Relaxed structures: Al2PSb

In Al2PSb, every Al atom was replaced by B, Ga or In. Each began in the structure of Al2PSb, and the atoms and the lattice relaxed within its symmetry.

B2PSb (P3m1), relaxed in PBE (VASP):
{"group": "P3m1", "cell": {"a": 3.464, "c": 5.764}, "sites": [["B", "1a", 0, 0, 0.5297], ["B", "1c", "2/3", "1/3", 0.9756], ["P", "1a", 0, 0, 0.8691], ["Sb", "1c", "2/3", "1/3", 0.3756]]}

Ga2PSb (P3m1), held on the lattice of Al2PSb, relaxed in PBE (VASP):
{"group": "P3m1", "cell": {"a": 4.131, "c": 6.83}, "sites": [["Ga", "1a", 0, 0, 0.5243], ["Ga", "1c", "2/3", "1/3", 0.9788], ["P", "1a", 0, 0, 0.8746], ["Sb", "1c", "2/3", "1/3", 0.3724]]}
